Relaxed structures: Ge5Si7

One point defect at a time was put into Ge5Si7: Si vacancy (site 6 of 7); Ge vacancy (site 1 of 5); Ge vacancy (site 4 of 5). The perfect cell has 36 atoms. Its lattice was held, and the atoms relaxed.

A neutral Si vacancy (site 6 of 7) in Ge5Si7 (P3m1), 36-atom cell, spin-polarized, relaxed in PBEsol (GPAW):
{"group": "P31m", "cell": {"a": 6.752, "c": 19.329}, "sites": [["Ge", "1a", 0, 0, 0.1929], ["Ge", "1a", 0, 0, 0.3202], ["Ge", "1a", 0, 0, 0.865], ["Ge", "2b", "1/3", "2/3", 0.183], ["Ge", "2b", "1/3", "2/3", 0.3135], ["Ge", "2b", "1/3", "2/3", 0.9835], ["Ge", "3c", 0, 0.6646, 0.4857], ["Ge", "3c", 0, 0.7325, 0.0151], ["Si", "1a", 0, 0, 0.5287], ["Si", "1a", 0, 0, 0.6523], ["Si", "2b", "1/3", "2/3", 0.5306], ["Si", "2b", "1/3", "2/3", 0.6544], ["Si", "2b", "1/3", "2/3", 0.8576], ["Si", "3c", 0, 0.6629, 0.3594], ["Si", "3c", 0, 0.6636, 0.8185], ["Si", "3c", 0, 0.669, 0.6944], ["Si", "3c", 0, 0.6764, 0.1421]]}

A neutral Ge vacancy (site 1 of 5) in Ge5Si7 (P3m1), 36-atom cell, spin-polarized, relaxed in PBEsol (GPAW):
{"group": "P31m", "cell": {"a": 6.752, "c": 19.329}, "sites": [["Ge", "1a", 0, 0, 0.4828], ["Ge", "2b", "1/3", "2/3", 0.0152], ["Ge", "2b", "1/3", "2/3", 0.4802], ["Ge", "3c", 0, 0.2659, 0.9829], ["Ge", "3c", 0, 0.3277, 0.1813], ["Ge", "3c", 0, 0.3299, 0.311], ["Si", "1a", 0, 0, 0.1302], ["Si", "1a", 0, 0, 0.3568], ["Si", "1a", 0, 0, 0.6864], ["Si", "1a", 0, 0, 0.809], ["Si", "2b", "1/3", "2/3", 0.1406], ["Si", "2b", "1/3", "2/3", 0.3537], ["Si", "2b", "1/3", "2/3", 0.6922], ["Si", "2b", "1/3", "2/3", 0.8174], ["Si", "3c", 0, 0.3251, 0.8554], ["Si", "3c", 0, 0.3356, 0.5253], ["Si", "3c", 0, 0.3363, 0.6493]]}

A neutral Ge vacancy (site 4 of 5) in Ge5Si7 (P3m1), 36-atom cell, spin-polarized, relaxed in PBEsol (GPAW):
35
Lattice="-3.3762 5.8477 0 -3.3762 -5.8477 0 0 0 19.3292" pbc="T T T"
Ge -4.495 -3.898 0.37
Ge -4.475 -0.013 0.458
Ge -4.475 3.911 0.458
Si -4.415 -3.898 2.803
Si -4.388 -0.02 2.912
Si -4.388 3.919 2.912
Ge -5.545 1.949 3.655
Ge -5.494 -1.993 3.764
Ge -2.118 0.044 3.764
Ge -5.456 1.949 6.135
Ge -5.352 -2.03 6.303
Ge -1.975 0.081 6.303
Si -4.297 0.013 6.97
Si -4.297 3.886 6.97
Si -4.137 -3.898 7.409
Ge -1.253 -1.898 9.363
Ge -4.63 -0.051 9.363
Si -2.772 -3.898 9.72
Si -2.277 0.352 10.049
Si -2.277 3.547 10.049
Si -2.532 -3.898 12.238
Si -2.399 0.041 12.41
Si -2.399 3.858 12.41
Si -1.317 -1.978 13.098
Si -4.693 0.029 13.098
Si -1.286 1.949 13.283
Si -1.223 -1.967 15.529
Si -4.599 0.018 15.529
Si -1.191 1.949 15.655
Si -2.34 -0.02 16.347
Si -2.34 3.919 16.347
Si -2.303 -3.898 16.402
Ge -5.628 -1.927 18.805
Ge -2.251 -0.022 18.805
Ge -5.59 1.949 18.851
